CuAgZnSiS4 (Pc)

CuAgZnSiS4 was derived from Cu2ZnSiS4 (Pmn21) by replacing 50% of the Cu by Ag in an ordered pattern.

How was it computed?
The geometry is from HSE06 (VASP, 500 eV cutoff) under symmetry constraints. Values from r2SCAN (VASP) and the machine-learned potential PET-OMat-S+D3(BJ) follow a separate relaxation.

Computing times, on virtual CPUs of a shared Intel Xeon server
Method | k-points | One run
HSE06 (VASP) | 2×2×2 | not given
r2SCAN (VASP) | 4×4×4 | not given
mBJ (VASP) | 4×4×4 | not given
TASK (GPAW) | 4×4×4 | 4.6 min on 8 CPUs
HSE12s (VASP) | 2×2×2 | not given
PET-OMat-S+D3(BJ) | n/a | under 1 s on 1 CPU
One run is the wall time to compute the 16-atom cell from scratch, at fixed geometry with those k-points, plus any analysis of its bands, orbitals and charges, which differs between methods. Semilocal runs correct the energies, forces and stresses of HSE06 (VASP) for a coarse k-mesh, and a single run's time leaves them out.

The formation energy's elemental references include the S8 molecule. The HSE06 k-mesh is coarse, which can put its gap about 0.1 eV off.

What does the calculation predict?
Property | HSE06 | r2SCAN | PET-OMat-S+D3(BJ)
Band gap (eV) | 2.60 | 1.76 | n/a
Formation energy (eV/atom) | −0.635 | −0.639 | −0.581
Volume per atom (Å³) | 19.64 | 19.27 | 18.95
Bulk modulus (GPa) | n/a | n/a | 78

In HSE06 the gap is direct; the valence edge is mainly S p and Cu d.

What is known of its stability?
At 0 K, PET-OMat-S+D3(BJ) finds no imaginary vibration in a supercell of 64 atoms. Its HSE06 energy of mixing from Cu2ZnSiS4 and Ag2ZnSiS4 in the Pmn21 structure is +8 meV/atom.

Where are the atoms?
The crystal is monoclinic (Pc). Its primitive cell in extended XYZ format, in Å:
16
Lattice="7.4021 0 -0.0215 0 6.7271 0 -0.0178 0 6.3098" pbc="T T T"
Si 7.398 2.24 0.033
Si 3.688 4.487 3.199
S 7.304 4.207 0.83
S 3.594 2.52 3.995
S 0.088 2.247 4.234
S 3.798 4.48 1.069
S 1.74 1.27 0.832
S 1.95 5.635 3.74
S 5.66 1.092 0.574
S 5.432 5.457 3.976
Ag 1.8 5.622 6.242
Ag 5.51 1.105 3.076
Cu 1.869 1.193 3.145
Cu 5.561 5.534 6.289
Zn -0.005 4.339 3.217
Zn 3.705 2.388 0.051